Computed properties of TiReB (Fmmm)

This crystal was built from NbReB (Fmmm; itself made from W2B by substitution) by replacing Nb by Ti.

How was it computed?
The geometry is from PBE (VASP, 520 eV cutoff) under symmetry constraints. Values from the machine-learned potential MACE-MPA-0 follow a separate relaxation.

Computing times, on virtual CPUs of a shared server
Method | k-points | One run
PBE (VASP) | 11×11×11 | 3 min on 2 CPUs
MACE-MPA-0 | n/a | under 1 s on 1 CPU
One run is the wall time to compute the 6-atom cell from scratch, at fixed geometry with those k-points, plus any analysis of its bands, orbitals and charges, which differs between methods.

A machine-learned potential finds that this structure, once disturbed, distorts and gains at least 6 meV per atom. The density of states is a broadened average over interpolated bands, and can be 20% or more from the value at the Fermi level itself.

What does the calculation predict?
Method | Formation energy (eV/atom) | Volume per atom (Å³) | Density of states at E_F (states/eV per atom)
PBE | −0.597 | 11.79 | 0.42
MACE-MPA-0 | −0.551 | 11.88 | n/a

It has no band gap in PBE, and the states at the Fermi level are mainly Ti d and Re d.

What is known of its stability?
At 0 K, MACE-MPA-0 finds it unstable, with imaginary vibration at the zone centre (down to 276i cm⁻¹).

Where are the atoms?
The crystal is orthorhombic (Fmmm). Its primitive cell in extended XYZ format, in Å:
6
Lattice="3.9751 0 3.8178 3.9751 2.3303 0 0 2.3303 3.8178" pbc="T T T"
B 1.988 1.165 1.909
B 5.963 3.496 5.727
Ti 3.975 2.33 2.514
Ti 3.975 2.33 5.122
Re 1.337 2.33 3.818
Re 6.613 2.33 3.818